Computed properties of W2MoSe2S2Te2 (Cm)

W2MoSe2S2Te2 was built from W2MoS4Te2 (Cm; itself made from WS2 by substitution) by replacing 50% of the S by Se in an ordered pattern.

Structure relaxed by HSE06+D3 in the program VASP. Relaxed separately: r2SCAN+D3(BJ) (VASP) and the machine-learned potential PET-OMAD-S+D3(BJ).

Computing times, on virtual CPUs of a shared Intel Xeon server
Method | k-points | One run
HSE06+D3 (VASP) | 4×2×4 | 10 min on 16 CPUs
r2SCAN+D3(BJ) (VASP) | 7×4×7 | 4.7 min on 2 CPUs
r2SCAN (VASP) | 7×4×7 | 8 min on 1 CPU
CAM-B3LYP (VASP) | 4×2×4 | 6.6 min on 16 CPUs
PET-OMAD-S+D3(BJ) | n/a | under 1 s on 1 CPU
One run is the wall time to compute the 9-atom cell from scratch, at fixed geometry with those k-points, plus any analysis of its bands, orbitals and charges, which differs between methods. Semilocal runs correct the energies, forces and stresses of HSE06+D3 (VASP) for a coarse k-mesh, and a single run's time leaves them out.

Spin-orbit coupling is left out of the properties listed below, though the crystal holds Te and W. The formation energy's elemental references include the S8 molecule. HSE06+D3 (VASP): In tests on layered crystals, this functional mostly had a layer's own lattice within 1%, but put the layers 2 to 3% too far apart. The HSE06+D3 k-mesh is coarse, which can put its gap about 0.1 eV off.

Band gap (eV): HSE06+D3 gives 1.32, r2SCAN+D3(BJ) gives 0.90
Formation energy (eV/atom): r2SCAN+D3(BJ) gives −0.576, PET-OMAD-S+D3(BJ) gives −0.570
Volume per atom (Å³): HSE06+D3 gives 20.93, r2SCAN+D3(BJ) gives 21.26, PET-OMAD-S+D3(BJ) gives 19.31
Bulk modulus (GPa): PET-OMAD-S+D3(BJ) gives 74

In HSE06+D3 the gap is indirect; the valence edge is mainly W d and Mo d. CAM-B3LYP typically makes a semiconductor's gap 2.5 eV too wide. The hybrid CAM-B3LYP in the program VASP disagrees on the band gap, giving 4.17 eV.

At 0 K, PET-OMAD-S+D3(BJ) finds no imaginary vibration in a supercell of 72 atoms. Its HSE06+D3 energy of mixing from W2MoS4Te2 and W2MoSe4Te2 in the Cm structure is +9 meV/atom.

The crystal is monoclinic (Cm). Its primitive cell in fractional coordinates:
a, b, c = 3.299, 6.925, 8.715 Å; α, β, γ = 105.26°, 100.91°, 90°
S 0.249 0.2299 0.4979
S 0.9122 0.2388 0.8244
Se 0.8627 0.7613 0.7253
Se 0.5841 0.2558 0.1682
Mo 0.6699 0.0085 0.3399
Te 0.1949 0.725 0.3898
Te 0.5246 0.7341 0.0491
W 0.3357 0.0121 0.6713
W 0.9983 0.0162 0.9966